Relaxed structures: NaNO3

In NaNO3, every O atom was replaced by S or Se. Each began in the structure of NaNO3, and the atoms and the lattice relaxed within its symmetry.

NaNO3 (R-3c), relaxed in revPBE (SIESTA):
{"group": "R-3c", "cell": {"a": 5.25, "c": 17.59}, "sites": [["N", "6a", 0, 0, 0.25], ["Na", "6b", 0, 0, 0], ["O", "18e", 0, 0.244, 0.25]]}

NaNSe3 (R-3c), unstable to distortion according to a learned potential, relaxed in revPBE (SIESTA) (doubtful: it relaxed to a cell whose proportions differ from the given one's by over 8%):
{"group": "R-3c", "cell": {"a": 6.094, "c": 26.777}, "sites": [["N", "6a", 0, 0, 0.25], ["Na", "6b", 0, 0, 0], ["Se", "18e", 0, 0.311, 0.75]]}
